Orthorhombic Sr2IrPtN2 from first principles

The starting structure is a calculated one from the Open Quantum Materials Database.

How was it computed?
Structure relaxed by r2SCAN in our DFT code. Relaxed separately: PBEsol (our DFT code).

Computing times, on virtual CPUs of a shared AMD EPYC server
Method | k-points | One run
r2SCAN (our DFT code) | 10×10×5 | 63 s on 1 CPU
PBEsol (our DFT code) | 10×10×5 | 41 s on 1 CPU
r2SCAN+rVV10 (VASP) | 10×10×5 | not given
SCAN+rVV10 (VASP) | 10×10×5 | not given
HSE06 (our DFT code) | 8×8×4 | 97 s on 4 CPUs
One run is the wall time to compute the 6-atom cell from scratch, at fixed geometry with those k-points, plus any analysis of its bands, orbitals and charges, which differs between methods.

The plasma energy is the unscreened one, from the bands' slopes on the Fermi surface, which was sampled on a fine grid of its own, and not on the k-mesh. It is not the plasmon's energy, which is shifted by transitions between bands. Among metals that have been measured, Drude fits to optical data mostly come within 10% of such values for simple and noble metals. They are up to about 40% lower for transition metals and their compounds, and lower still for strongly correlated ones. The mean over directions is a root mean square. Spin-orbit coupling can matter with Ir and Pt: in tests on metals with 5d elements, it lowered the plasma energy by 5% typically and 17% at most. The resistivity is only the part that phonons cause in a perfect, ordered crystal, by the Boltzmann equation with harmonic phonons and no thermal expansion. In tests, half of 74 compounds measured 1.1 to 2 times r2SCAN's value, or 1.2 to 2.1 times PBEsol's, in part from their defects. A quarter measured more, carbides often several times as much, and a few about a third less than was computed. Spin-orbit coupling is left out, and can matter with Ir or Pt: in tests with Ta, W, Re, Ir and Pt, leaving it out put the resistivity 4 to 36% low. The mean over directions is the inverse of the mean conductivity, and is near a polycrystal's value.

What does the calculation predict?
Property | Method and value
Formation energy (eV/atom) | r2SCAN gives −0.783, PBEsol gives −0.699
Volume per atom (Å³) | r2SCAN gives 18.66, PBEsol gives 18.21
Resistivity from phonons at 300 K (mean over directions), in μΩ cm | r2SCAN gives 4.22, PBEsol gives 4.07
Drude plasma energy (mean over directions), in eV | r2SCAN gives 5.17, PBEsol gives 5.13

It has no band gap in r2SCAN. It has none in HSE06 either.

What is known of its stability?
At 0 K, r2SCAN finds no imaginary vibration in a supercell of 192 atoms.

Where are the atoms?
data_Sr2IrPtN2
_symmetry_space_group_name_H-M 'Pmmm'
_symmetry_Int_Tables_number 47
_cell_length_a 3.754
_cell_length_b 3.824
_cell_length_c 7.798
_cell_angle_alpha 90
_cell_angle_beta 90
_cell_angle_gamma 90
loop_
_atom_site_label
_atom_site_fract_x
_atom_site_fract_y
_atom_site_fract_z
N1 0.5 0 0
N2 0 0.5 0.5
Sr1 0 0 0.2522
Ir1 0.5 0.5 0.5
Pt1 0.5 0.5 0